Computed properties of LaPt12B6 (R-3m)

LaPt12B6 was derived from LaCo12B6 (R-3m) by replacing Co by Pt.

We optimised the atoms and lattice with plane-wave PBEsol in our DFT code, keeping the symmetry. For comparison we relaxed it with the hybrid HSE06 (our DFT code) and r2SCAN (our DFT code).

Computing times, on virtual CPUs of a shared AMD EPYC server
Method | k-points | One run
PBEsol (our DFT code) | 6×6×6 | 87 s on 1 CPU
SCAN+rVV10 (VASP) | 6×6×6 | not given
r2SCAN (our DFT code) | 6×6×6 | 74 s on 1 CPU
HSE06 (our DFT code) | 6×6×6 | 42 s on 16 CPUs
One run is the wall time to compute the 19-atom cell from scratch, at fixed geometry with those k-points, plus any analysis of its bands, orbitals and charges, which differs between methods.

A machine-learned potential finds that this structure, once disturbed, distorts and gains at least 40 meV per atom. HSE06 tends to make a metal's bands too wide and its moments too large, so a GGA is often nearer to measurement. The density of states is a broadened average over interpolated bands, and can be 20% or more from the value at the Fermi level itself.

The crystal is trigonal (R-3m). Its primitive cell in extended XYZ format, in Å:
19
Lattice="5.3045 3.0626 2.6788 -5.3045 3.0626 2.6788 0 -6.1251 2.6788" pbc="T T T"
B 2.171 -1.254 5.114
B -2.171 1.254 2.923
B 0 2.507 5.114
B 0 -2.507 2.923
B -2.171 -1.254 5.114
B 2.171 1.254 2.923
Pt 3.926 0 4.018
Pt -3.926 0 4.018
Pt -1.963 3.4 4.018
Pt 1.963 -3.4 4.018
Pt -1.963 -3.4 4.018
Pt 1.963 3.4 4.018
Pt 1.419 -0.819 2.898
Pt -1.419 0.819 5.139
Pt 0 1.638 2.898
Pt 0 -1.638 5.139
Pt -1.419 -0.819 2.898
Pt 1.419 0.819 5.139
La 0 0 0

Property | PBEsol | HSE06 | r2SCAN
Formation energy (eV/atom) | −0.341 | −0.448 | −0.367
Volume per atom (Å³) | 13.74 | 14.34 | 14.74
Bulk modulus (GPa) | 163 | n/a | n/a
Density of states within 0.4 eV of E_F (states/eV per atom) | 0.39 | 0.26 | 0.33

It has no band gap in PBEsol, and the states at the Fermi level are mainly Pt d. It has none in HSE06 either. The machine-learned potential SevenNet-0 has no result, as it relaxes the crystal to another structure.

At 0 K, PBEsol finds it unstable, with imaginary vibration at the zone centre (down to 69i cm⁻¹).